Orthorhombic Ti2Cu3Ga from first principles

This crystal was modelled from Ti2Cu3Al (Cmmm; itself made from TiCu by substitution) by replacing Al by Ga.

Method
Structure relaxed by PBEsol in our DFT code. Relaxed separately: the hybrid HSE06 (our DFT code), r2SCAN (our DFT code) and BEEF-vdW (VASP).

Computing times, on virtual CPUs of a shared AMD EPYC server
Method | k-points | One run
PBEsol (our DFT code) | 10×10×13 | 1.9 min on 1 CPU
BEEF-vdW (VASP) | 10×10×13 | not given
r2SCAN (our DFT code) | 10×10×13 | 68 s on 2 CPUs
HSE06 (our DFT code) | 8×8×11 | 52 s on 16 CPUs
PBEsol+DMFT (w2dynamics) | 10×10×10 | not given
One run is the wall time to compute the 6-atom cell from scratch, at fixed geometry with those k-points, plus any analysis of its bands, orbitals and charges, which differs between methods. DMFT's k-points and times are for primitive cells, which can have fewer atoms, and one run covers its bands and all the iterations of its loop.

The cell's proportions changed by 26% as it relaxed. HSE06 tends to make a metal's bands too wide and its moments too large, so a GGA is often nearer to measurement. BEEF-vdW is a GGA with nonlocal correlation for dispersion forces, fitted with surface chemistry in mind. The density of states is a broadened average over interpolated bands, and can be 20% or more from the value at the Fermi level itself. Bulk Ti2Cu3Ga was computed with parallel spins. At its relaxed geometry under PBEsol, one antiparallel start ends within 15 meV per magnetic atom, so the true order is left open.

Properties
Property | Method and value
Formation energy (eV/atom) | PBEsol gives −0.119, BEEF-vdW gives −0.090
Spin moment per atom (μB) | PBEsol gives 0.28, HSE06 gives 0.54, r2SCAN gives 0.42, BEEF-vdW gives 0.36
Volume per atom (Å³) | PBEsol gives 13.62, BEEF-vdW gives 14.51
Bulk modulus (GPa) | PBEsol gives 136
Density of states at E_F (states/eV per atom) | PBEsol gives 1.03, HSE06 gives 0.38, r2SCAN gives 0.66, BEEF-vdW gives 0.92
Shear modulus (GPa) | PBEsol gives 40
Debye temperature from elasticity (K) | PBEsol gives 330
Highest phonon at Γ (cm⁻¹) | PBEsol gives 272

It has no band gap in PBEsol, and the states at the Fermi level are mainly Ti d. It has none in HSE06 either. The hybrid HSE12s in our DFT code has no result, as it relaxes the crystal to another structure. The machine-learned potential SevenNet-l3i5 has no result, as it relaxes the parent to another structure. Dynamical mean-field theory (PBEsol+DMFT in w2dynamics; U = 3.7 eV and J = 0.57 eV on Ti d) describes the paramagnet at 600 K. Such results depend on U and J. The paramagnet is a Fermi liquid. It has a mass enhancement of 1.3 and no large unscreened d moment.

Stability
At 0 K, PBEsol finds no imaginary vibration at the zone centre.

Structure
Orthorhombic, Cmmm (No. 65), with a = 3.888 Å, b = 11.677 Å, c = 3.601 Å
Ga 2a (0, 0, 0)
Ti 4i (0, 0.3349, 0)
Cu 2c (0, 1/2, 1/2), 4j (0, 0.1676, 1/2)